Relaxed structures: TaMo3S8

Biaxial strain was applied to TaMo3S8 in the (0001) plane. Positive strain is tensile. The atoms and the rest of the lattice relaxed, so that the only stress is the imposed one.

TaMo3S8 (P-6m2), relaxed in r2SCAN+D3(BJ):
{"group": "P-6m2", "cell": {"a": 3.209, "c": 24.579}, "sites": [["Mo", "1b", 0, 0, 0.5], ["Mo", "2i", "2/3", "1/3", 0.2507], ["S", "2g", 0, 0, 0.188], ["S", "2g", 0, 0, 0.3133], ["S", "2i", "2/3", "1/3", 0.0646], ["S", "2i", "2/3", "1/3", 0.4373], ["Ta", "1a", 0, 0, 0]]}

TaMo3S8 (P-6m2), -0.5% biaxial strain in the (0001) plane, relaxed in r2SCAN+D3(BJ):
{"group": "P-6m2", "cell": {"a": 3.193, "c": 24.619}, "sites": [["Mo", "1b", 0, 0, 0.5], ["Mo", "2i", "2/3", "1/3", 0.2506], ["S", "2g", 0, 0, 0.1879], ["S", "2g", 0, 0, 0.3134], ["S", "2i", "2/3", "1/3", 0.0647], ["S", "2i", "2/3", "1/3", 0.4372], ["Ta", "1a", 0, 0, 0]]}

TaMo3S8 (P-6m2), -0.5% biaxial strain in the (0001) plane, relaxed in PBE+D3(BJ):
{"group": "P-6m2", "cell": {"a": 3.173, "c": 24.104}, "sites": [["Mo", "1b", 0, 0, 0.5], ["Mo", "2i", "2/3", "1/3", 0.2505], ["S", "2g", 0, 0, 0.1859], ["S", "2g", 0, 0, 0.3151], ["S", "2i", "2/3", "1/3", 0.0668], ["S", "2i", "2/3", "1/3", 0.4354], ["Ta", "1a", 0, 0, 0]]}

TaMo3S8 (P-6m2), -1% biaxial strain in the (0001) plane, relaxed in r2SCAN+D3(BJ):
{"group": "P-6m2", "cell": {"a": 3.177, "c": 24.659}, "sites": [["Mo", "1b", 0, 0, 0.5], ["Mo", "2i", "2/3", "1/3", 0.2506], ["S", "2g", 0, 0, 0.1877], ["S", "2g", 0, 0, 0.3134], ["S", "2i", "2/3", "1/3", 0.0648], ["S", "2i", "2/3", "1/3", 0.4371], ["Ta", "1a", 0, 0, 0]]}

TaMo3S8 (P-6m2), -1% biaxial strain in the (0001) plane, relaxed in PBE+D3(BJ):
{"group": "P-6m2", "cell": {"a": 3.157, "c": 24.14}, "sites": [["Mo", "1b", 0, 0, 0.5], ["Mo", "2i", "2/3", "1/3", 0.2505], ["S", "2g", 0, 0, 0.1858], ["S", "2g", 0, 0, 0.3152], ["S", "2i", "2/3", "1/3", 0.0669], ["S", "2i", "2/3", "1/3", 0.4353], ["Ta", "1a", 0, 0, 0]]}

TaMo3S8 (P-6m2), -1.5% biaxial strain in the (0001) plane, relaxed in r2SCAN+D3(BJ):
{"group": "P-6m2", "cell": {"a": 3.161, "c": 24.702}, "sites": [["Mo", "1b", 0, 0, 0.5], ["Mo", "2i", "2/3", "1/3", 0.2504], ["S", "2g", 0, 0, 0.1874], ["S", "2g", 0, 0, 0.3134], ["S", "2i", "2/3", "1/3", 0.0649], ["S", "2i", "2/3", "1/3", 0.437], ["Ta", "1a", 0, 0, 0]]}

TaMo3S8 (P-6m2), -1.5% biaxial strain in the (0001) plane, other dimensions held, relaxed in r2SCAN+D3(BJ):
{"group": "P-6m2", "cell": {"a": 3.161, "c": 24.588}, "sites": [["Mo", "1b", 0, 0, 0.5], ["Mo", "2i", "2/3", "1/3", 0.2505], ["S", "2g", 0, 0, 0.1872], ["S", "2g", 0, 0, 0.3137], ["S", "2i", "2/3", "1/3", 0.0652], ["S", "2i", "2/3", "1/3", 0.4368], ["Ta", "1a", 0, 0, 0]]}

TaMo3S8 (P-6m2), -1.5% biaxial strain in the (0001) plane, other dimensions held, relaxed in PBE+D3(BJ):
{"group": "P-6m2", "cell": {"a": 3.141, "c": 24.071}, "sites": [["Mo", "1b", 0, 0, 0.5], ["Mo", "2i", "2/3", "1/3", 0.2504], ["S", "2g", 0, 0, 0.1853], ["S", "2g", 0, 0, 0.3155], ["S", "2i", "2/3", "1/3", 0.0674], ["S", "2i", "2/3", "1/3", 0.4349], ["Ta", "1a", 0, 0, 0]]}
